Relaxed structures: PbSe

A uniaxial stress strained PbSe along [111]. Positive strain is tensile. The atoms and the rest of the lattice relaxed, so that the only stress is the imposed one.

PbSe (Fm-3m), -1% uniaxial strain along [111], relaxed in PBE (VASP):
{"group": "R-3m", "cell": {"a": 4.412, "c": 10.662}, "sites": [["Pb", "3a", 0, 0, 0], ["Se", "3b", 0, 0, 0.5]]}

PbSe (Fm-3m), -2% uniaxial strain along [111], relaxed in PBE (VASP):
{"group": "R-3m", "cell": {"a": 4.427, "c": 10.555}, "sites": [["Pb", "3a", 0, 0, 0], ["Se", "3b", 0, 0, 0.5]]}

PbSe (Fm-3m), -3% uniaxial strain along [111], relaxed in PBE (VASP):
{"group": "R-3m", "cell": {"a": 4.443, "c": 10.447}, "sites": [["Pb", "3a", 0, 0, 0], ["Se", "3b", 0, 0, 0.5]]}

PbSe (Fm-3m), -3% uniaxial strain along [111], other dimensions held, relaxed in PBE (VASP):
{"group": "R-3m", "cell": {"a": 4.397, "c": 10.447}, "sites": [["Pb", "3a", 0, 0, 0], ["Se", "3b", 0, 0, 0.5]]}
